Relaxed structures: SrMg6Sn2

One point defect at a time was put into SrMg6Sn2: Mg vacancy (site 3 of 3); Sr vacancy. The perfect cell has 36 atoms. Its lattice was held, and the atoms relaxed.

SrMg6Sn2 (P4/mmm), relaxed in r2SCAN:
{"group": "P4/mmm", "cell": {"a": 4.602, "c": 10.955}, "sites": [["Mg", "1b", 0, 0, 0.5], ["Mg", "1d", 0.5, 0.5, 0.5], ["Mg", "4i", 0, 0.5, 0.2977], ["Sn", "2h", 0.5, 0.5, 0.1353], ["Sr", "1a", 0, 0, 0]]}

SrMg6Sn2 (P4/mmm), relaxed in PBEsol:
{"group": "P4/mmm", "cell": {"a": 4.563, "c": 10.957}, "sites": [["Mg", "1b", 0, 0, 0.5], ["Mg", "1d", 0.5, 0.5, 0.5], ["Mg", "4i", 0, 0.5, 0.2971], ["Sn", "2h", 0.5, 0.5, 0.133], ["Sr", "1a", 0, 0, 0]]}

A neutral Mg vacancy (site 3 of 3) in SrMg6Sn2 (P4/mmm), 36-atom cell, relaxed in r2SCAN:
{"group": "Imm2", "cell": {"a": 9.204, "b": 9.204, "c": 21.911}, "sites": [["Mg", "2a", 0, 0, 0.1028], ["Mg", "2a", 0, 0, 0.6004], ["Mg", "2a", 0, 0, 0.898], ["Mg", "2b", 0, 0.5, 0.1028], ["Mg", "2b", 0, 0.5, 0.3951], ["Mg", "2b", 0, 0.5, 0.6005], ["Mg", "2b", 0, 0.5, 0.8982], ["Mg", "4c", 0.248, 0.5, 0.9999], ["Mg", "4c", 0.2497, 0.5, 0.4993], ["Mg", "4d", 0, 0.2461, 0.4974], ["Mg", "4d", 0, 0.2502, 0.9998], ["Mg", "8e", 0.2481, 0.2505, 0.1017], ["Mg", "8e", 0.2486, 0.253, 0.8978], ["Sn", "4d", 0, 0.2323, 0.3211], ["Sn", "4d", 0, 0.249, 0.8167], ["Sn", "4d", 0, 0.2498, 0.6815], ["Sn", "4d", 0, 0.2501, 0.1858], ["Sr", "4c", 0.2477, 0.5, 0.2509], ["Sr", "4c", 0.248, 0.5, 0.7502]]}

A neutral Mg vacancy (site 3 of 3) in SrMg6Sn2 (P4/mmm), 36-atom cell, relaxed in PBEsol:
{"group": "Imm2", "cell": {"a": 9.127, "b": 9.127, "c": 21.914}, "sites": [["Mg", "2a", 0, 0, 0.1033], ["Mg", "2a", 0, 0, 0.6004], ["Mg", "2a", 0, 0, 0.8977], ["Mg", "2b", 0, 0.5, 0.1033], ["Mg", "2b", 0, 0.5, 0.3934], ["Mg", "2b", 0, 0.5, 0.6007], ["Mg", "2b", 0, 0.5, 0.8978], ["Mg", "4c", 0.2483, 0.5, 0.9999], ["Mg", "4c", 0.2491, 0.5, 0.4991], ["Mg", "4d", 0, 0.246, 0.497], ["Mg", "4d", 0, 0.2498, 0], ["Mg", "8e", 0.2476, 0.2503, 0.1021], ["Mg", "8e", 0.2484, 0.2542, 0.8977], ["Sn", "4d", 0, 0.2257, 0.3209], ["Sn", "4d", 0, 0.2487, 0.8157], ["Sn", "4d", 0, 0.2491, 0.6823], ["Sn", "4d", 0, 0.25, 0.1872], ["Sr", "4c", 0.2459, 0.5, 0.7493], ["Sr", "4c", 0.2473, 0.5, 0.2511]]}

A neutral Sr vacancy in SrMg6Sn2 (P4/mmm), 36-atom cell, relaxed in r2SCAN:
{"group": "I4/mmm", "cell": {"a": 9.204, "c": 21.911}, "sites": [["Mg", "4d", 0, 0.5, 0.25], ["Mg", "4e", 0, 0, 0.2494], ["Mg", "8f", 0.25, 0.25, 0.25], ["Mg", "16n", 0, 0.2484, 0.1465], ["Mg", "16n", 0, 0.2485, 0.3525], ["Sn", "16m", 0.2495, 0.2495, 0.0668], ["Sr", "2b", 0, 0, 0.5], ["Sr", "4c", 0, 0.5, 0]]}

A neutral Sr vacancy in SrMg6Sn2 (P4/mmm), 36-atom cell, relaxed in PBEsol:
{"group": "I4/mmm", "cell": {"a": 9.127, "c": 21.914}, "sites": [["Mg", "4d", 0, 0.5, 0.25], ["Mg", "4e", 0, 0, 0.2496], ["Mg", "8f", 0.25, 0.25, 0.25], ["Mg", "16n", 0, 0.2483, 0.3529], ["Mg", "16n", 0, 0.2491, 0.1466], ["Sn", "16m", 0.2492, 0.2492, 0.0659], ["Sr", "2b", 0, 0, 0.5], ["Sr", "4c", 0, 0.5, 0]]}
